Rb5MnSi2 (P63/mmc)

The starting structure is that of K5AuP2 (P63/mmc), with Au replaced by Mn, K replaced by Rb, and P replaced by Si.

Method
VASP relaxed the atoms and the lattice in PBE, with PBE PAW potentials (Si, Mn_pv, Rb_sv), a 520 eV cutoff, Gaussian smearing of 0.1 eV and 5×5×1 k-points along the computed cell's own vectors. The spins are collinear and spin–orbit coupling is left out, so no moment has an orbital part. An atom's moment is the part within a sphere round it, so the atoms' moments needn't add up to the cell's. In a test, such moments on V to Ni lay typically 0.2 to 0.4 μB from measured ordered moments. In a test, a search of spin orders like the one below ended with antiparallel spins for three in four known antiferromagnets, and with parallel ones for seven in eight ferromagnets.

Computing times, on virtual CPUs of a shared server
Method | k-points | Work | Runs | Total CPU time
PBE (VASP) | 5×5×1 | 1 cell of 16 atoms, relaxed | 4 | 54 min
A total includes any relaxation, mostly from another method's geometry, and further runs for band edges, spin states, other properties or references, whose cells and meshes can differ.

The PBE formation energy is against the pure elements, each relaxed by the same method, and has no fitted corrections. In a test on known compounds, such values lay typically 0.05 eV per atom from measured enthalpies, and over 0.18 in one case of ten.

Structure
The crystal is hexagonal (P63/mmc). Its 16-atom cell in POSCAR format:
Rb5MnSi2
1.0
6.3006 0 0
-3.1503 5.4565 0
0 0 20.2831
Si Mn Rb
4 2 10
Direct
0.3333 0.6667 0.1334
0.6667 0.3333 0.6334
0.6667 0.3333 0.8666
0.3333 0.6667 0.3666
0.6667 0.3333 0.75
0.3333 0.6667 0.25
0 0 0.8568
0 0 0.6432
0.3333 0.6667 0.75
0 0 0.3568
0.3333 0.6667 0.549
0.6667 0.3333 0.25
0.6667 0.3333 0.451
0.6667 0.3333 0.049
0.3333 0.6667 0.951
0 0 0.1432

Spin moments in μB, in the same order of atoms:
PBE: 0.11 −0.11 −0.11 0.11 3.79 −3.79 0.00 0.00 0.01 0.00 0.00 −0.01 0.00 0.00 0.00 0.00

Results
Property | Method and value
Net spin moment of the 16-atom cell | PBE gives 0.00 μB
Formation energy | PBE gives 0.294 eV/atom
Volume | PBE gives 43.58 Å³ per atom

In PBE the state given has antiparallel spins that cancel, and a gap at the computed k-points. Its spins started with sizes of 4 μB on Mn. The crystal was first relaxed from a start with parallel spins, and one other pattern of signs was then tried at that geometry. That lay 4 meV per atom of Mn below the first state, so it was relaxed in its turn and is the one given. The first had parallel spins, with a net moment of 6.97 μB for this cell. So small a difference leaves the true order open. The relaxation kept the symmetry of the atoms and their starting spins. Any distortions of under 0.02 Å were then averaged out.

As the formation energy is positive, the crystal is unstable against its elements in this method.